Computed properties of Re3VS4Te4 (R3m)

This crystal was modelled from Re3SnS4Te4 (R3m; itself made from ReSTe by substitution) by replacing Sn by V.

We optimised the atoms and lattice with plane-wave r2SCAN in VASP, keeping the symmetry. We then ran the hybrid HSE06 (VASP) on the result. For comparison we relaxed it with PBEsol (GPAW) and the machine-learned potential MACE-MPA-0.

Computing times, on virtual CPUs of a shared Intel Xeon server
Method | k-points | One run
r2SCAN (VASP) | 6×6×6 | not given
PBEsol (GPAW) | 6×6×6 | 2.3 min on 6 CPUs
MS0 (VASP) | 6×6×6 | not given
HSE06 (VASP) | 6×6×6 | not given
MACE-MPA-0 | n/a | under 1 s on 1 CPU
PBEsol+DMFT (w2dynamics) | 6×6×6 | not given
One run is the wall time to compute the 12-atom cell from scratch, at fixed geometry with those k-points, plus any analysis of its bands, orbitals and charges, which differs between methods. HSE06 (VASP) takes its exact exchange from every second k-point along each axis. DMFT's k-points and times are for primitive cells, which can have fewer atoms, and one run covers its bands and all the iterations of its loop.

The formation energy's elemental references include the S8 molecule. HSE06 tends to make a metal's bands too wide and its moments too large, so a GGA is often nearer to measurement. The density of states is a broadened average over interpolated bands, and can be 20% or more from the value at the Fermi level itself.

The crystal is trigonal (R3m). Its primitive cell in POSCAR format:
Re3VS4Te4
1.0
3.5313 2.0388 6.0321
-3.5313 2.0388 6.0321
0 -4.0776 6.0321
S V Te Re
4 1 4 3
Direct
0.8735 0.3838 0.8735
0.3838 0.8735 0.8735
0.8735 0.8735 0.3838
0.8721 0.8721 0.8721
0.0918 0.0918 0.0918
0.3712 0.3712 0.3712
0.3734 0.3734 0.8871
0.8871 0.3734 0.3734
0.3734 0.8871 0.3734
0.0967 0.7065 0.0967
0.7065 0.0967 0.0967
0.0967 0.0967 0.7065

At 0 K, MACE-MPA-0 finds no imaginary vibration at the zone centre.

Method | Formation energy (eV/atom) | Volume per atom (Å³) | Bulk modulus (GPa) | Density of states within 0.4 eV of E_F (states/eV per atom)
r2SCAN | −0.538 | 21.71 | n/a | 0.39
HSE06 | n/a | n/a | n/a | 0.29
PBEsol | −0.525 | 20.77 | n/a | 0.43
MACE-MPA-0 | −0.476 | 21.97 | 77 | n/a

It has no band gap in r2SCAN, and the states at the Fermi level are mainly Te p, Re d and V d. It has none in HSE06 either. Dynamical mean-field theory (PBEsol+DMFT in w2dynamics; U = 4.9 eV and J = 0.64 eV on V d; a static U of 3 eV on S p and 2 eV on Te p) describes the paramagnet at 600 K. Such results depend on U and J, and some true Mott insulators stay metals. The paramagnet is a Fermi liquid. It has a mass enhancement of 1.0 and no large unscreened d moment.